Relaxed structures: Fe2GaP

In Fe2GaP, every Fe atom was replaced by Ru or Os. Each began in the structure of Fe2GaP, and the atoms and the lattice relaxed within its symmetry.

Ru2GaP (P21), relaxed in PBEsol (SIESTA):
{"group": "P2_1", "cell": {"a": 4.733, "b": 4.783, "c": 4.818, "beta": 94.39}, "sites": [["Ga", "2a", 0.0824, 0.8446, 0.6619], ["P", "2a", 0.4075, 0.6713, 0.1754], ["Ru", "2a", 0.1447, 0.368, 0.8785], ["Ru", "2a", 0.3907, 0.1161, 0.3761]]}

Os2GaP (P21), relaxed in PBEsol (SIESTA):
{"group": "P2_1", "cell": {"a": 4.786, "b": 4.837, "c": 4.871, "beta": 95.0}, "sites": [["Ga", "2a", 0.0818, 0.8444, 0.6647], ["Os", "2a", 0.1512, 0.3717, 0.8839], ["Os", "2a", 0.3856, 0.109, 0.3824], ["P", "2a", 0.4115, 0.6749, 0.1748]]}

Os2GaP (P21), held on the lattice of Fe2GaP, relaxed in PBE (VASP):
{"group": "P2_1", "cell": {"a": 4.569, "b": 4.553, "c": 4.584, "beta": 94.01}, "sites": [["Ga", "2a", 0.3416, 0.6522, 0.9143], ["Os", "2a", 0.1297, 0.1389, 0.8668], ["Os", "2a", 0.3662, 0.8752, 0.3957], ["P", "2a", 0.1664, 0.3336, 0.4064]]}

Os2GaP (P21), held on the lattice of Fe2GaP, relaxed in PBEsol (SIESTA):
{"group": "P2_1", "cell": {"a": 4.518, "b": 4.494, "c": 4.527, "beta": 93.76}, "sites": [["Ga", "2a", 0.0868, 0.8481, 0.6572], ["Os", "2a", 0.1299, 0.3591, 0.8688], ["Os", "2a", 0.3974, 0.1281, 0.3633], ["P", "2a", 0.4055, 0.6647, 0.1661]]}
